Relaxed structures: K2ScSbTe3S

A uniaxial stress strained K2ScSbTe3S along [001]. Positive strain is tensile. Indices refer to the conventional cell of the ordered crystal (Pm). The atoms and the rest of the lattice relaxed, so that the only stress is the imposed one.

K2ScSbTe3S (Pm), -2.4% uniaxial strain along [001], relaxed in r2SCAN:
{"group": "Pm", "cell": {"a": 7.652, "b": 4.246, "c": 8.125, "beta": 106.24}, "sites": [["K", "1a", 0.0128, 0, 0.9959], ["K", "1b", 0.4687, 0.5, 0.9703], ["S", "1a", 0.196, 0, 0.6866], ["Sb", "1a", 0.5119, 0, 0.4973], ["Sc", "1b", 0.0254, 0.5, 0.5319], ["Te", "1a", 0.7753, 0, 0.302], ["Te", "1b", 0.2589, 0.5, 0.2959], ["Te", "1b", 0.7509, 0.5, 0.7201]]}

K2ScSbTe3S (Pm), -2.4% uniaxial strain along [001], relaxed in PBEsol:
{"group": "Pm", "cell": {"a": 7.515, "b": 4.196, "c": 8.054, "beta": 106.05}, "sites": [["K", "1a", 0.0129, 0, 0.9932], ["K", "1b", 0.4737, 0.5, 0.9757], ["S", "1a", 0.2021, 0, 0.6837], ["Sb", "1a", 0.5048, 0, 0.4997], ["Sc", "1b", 0.024, 0.5, 0.5301], ["Te", "1a", 0.7781, 0, 0.3041], ["Te", "1b", 0.2553, 0.5, 0.2938], ["Te", "1b", 0.7492, 0.5, 0.7196]]}

K2ScSbTe3S (Pm), -1.2% uniaxial strain along [001], relaxed in r2SCAN:
{"group": "Pm", "cell": {"a": 7.62, "b": 4.24, "c": 8.225, "beta": 106.34}, "sites": [["K", "1a", 0.0121, 0, 0.9949], ["K", "1b", 0.47, 0.5, 0.9715], ["S", "1a", 0.1975, 0, 0.6865], ["Sb", "1a", 0.5109, 0, 0.4962], ["Sc", "1b", 0.0259, 0.5, 0.5326], ["Te", "1a", 0.7762, 0, 0.3039], ["Te", "1b", 0.2572, 0.5, 0.2958], ["Te", "1b", 0.7502, 0.5, 0.7187]]}

K2ScSbTe3S (Pm), -1.2% uniaxial strain along [001], relaxed in PBEsol:
{"group": "Pm", "cell": {"a": 7.482, "b": 4.189, "c": 8.153, "beta": 106.14}, "sites": [["K", "1a", 0.0122, 0, 0.9924], ["K", "1b", 0.4751, 0.5, 0.977], ["S", "1a", 0.2034, 0, 0.6835], ["Sb", "1a", 0.5039, 0, 0.4987], ["Sc", "1b", 0.0245, 0.5, 0.5307], ["Te", "1a", 0.7788, 0, 0.3058], ["Te", "1b", 0.2536, 0.5, 0.2938], ["Te", "1b", 0.7486, 0.5, 0.7182]]}

K2ScSbTe3S (Pm), +1.2% uniaxial strain along [001], relaxed in r2SCAN:
{"group": "Pm", "cell": {"a": 7.565, "b": 4.229, "c": 8.424, "beta": 106.67}, "sites": [["K", "1a", 0.0111, 0, 0.9933], ["K", "1b", 0.4723, 0.5, 0.9729], ["S", "1a", 0.1999, 0, 0.686], ["Sb", "1a", 0.5095, 0, 0.4944], ["Sc", "1b", 0.0268, 0.5, 0.5338], ["Te", "1a", 0.7769, 0, 0.3073], ["Te", "1b", 0.2537, 0.5, 0.296], ["Te", "1b", 0.7497, 0.5, 0.7162]]}

K2ScSbTe3S (Pm), +1.2% uniaxial strain along [001], relaxed in PBEsol:
{"group": "Pm", "cell": {"a": 7.427, "b": 4.178, "c": 8.351, "beta": 106.48}, "sites": [["K", "1a", 0.0113, 0, 0.9912], ["K", "1b", 0.4774, 0.5, 0.9782], ["S", "1a", 0.2056, 0, 0.6827], ["Sb", "1a", 0.5027, 0, 0.4971], ["Sc", "1b", 0.0254, 0.5, 0.5318], ["Te", "1a", 0.7791, 0, 0.3089], ["Te", "1b", 0.2502, 0.5, 0.2942], ["Te", "1b", 0.7483, 0.5, 0.7159]]}

K2ScSbTe3S (Pm), +2.4% uniaxial strain along [001], relaxed in r2SCAN:
{"group": "Pm", "cell": {"a": 7.541, "b": 4.225, "c": 8.524, "beta": 106.92}, "sites": [["K", "1a", 0.011, 0, 0.9926], ["K", "1b", 0.4733, 0.5, 0.973], ["S", "1a", 0.2012, 0, 0.6857], ["Sb", "1a", 0.509, 0, 0.4936], ["Sc", "1b", 0.0272, 0.5, 0.5345], ["Te", "1a", 0.7768, 0, 0.309], ["Te", "1b", 0.2517, 0.5, 0.2964], ["Te", "1b", 0.7497, 0.5, 0.7152]]}

K2ScSbTe3S (Pm), +2.4% uniaxial strain along [001], relaxed in PBEsol:
{"group": "Pm", "cell": {"a": 7.404, "b": 4.174, "c": 8.45, "beta": 106.75}, "sites": [["K", "1a", 0.0112, 0, 0.9909], ["K", "1b", 0.4785, 0.5, 0.9782], ["S", "1a", 0.2067, 0, 0.6823], ["Sb", "1a", 0.5023, 0, 0.4964], ["Sc", "1b", 0.0258, 0.5, 0.5323], ["Te", "1a", 0.7787, 0, 0.3104], ["Te", "1b", 0.2482, 0.5, 0.2946], ["Te", "1b", 0.7486, 0.5, 0.715]]}

K2ScSbTe3S (Pm), +2.4% uniaxial strain along [001], other dimensions held, relaxed in r2SCAN:
{"group": "Pm", "cell": {"a": 7.605, "b": 4.234, "c": 8.524, "beta": 106.84}, "sites": [["K", "1a", 0.0106, 0, 0.9931], ["K", "1b", 0.4724, 0.5, 0.9716], ["S", "1a", 0.1985, 0, 0.6858], ["Sb", "1a", 0.5108, 0, 0.493], ["Sc", "1b", 0.0275, 0.5, 0.5351], ["Te", "1a", 0.7771, 0, 0.3093], ["Te", "1b", 0.2532, 0.5, 0.2974], ["Te", "1b", 0.75, 0.5, 0.7146]]}

K2ScSbTe3S (Pm), +2.4% uniaxial strain along [001], other dimensions held, relaxed in PBEsol:
{"group": "Pm", "cell": {"a": 7.468, "b": 4.184, "c": 8.45, "beta": 106.65}, "sites": [["K", "1a", 0.0106, 0, 0.9912], ["K", "1b", 0.4781, 0.5, 0.9773], ["S", "1a", 0.2048, 0, 0.6817], ["Sb", "1a", 0.5035, 0, 0.4961], ["Sc", "1b", 0.026, 0.5, 0.5326], ["Te", "1a", 0.7789, 0, 0.3111], ["Te", "1b", 0.2495, 0.5, 0.2956], ["Te", "1b", 0.7487, 0.5, 0.7143]]}
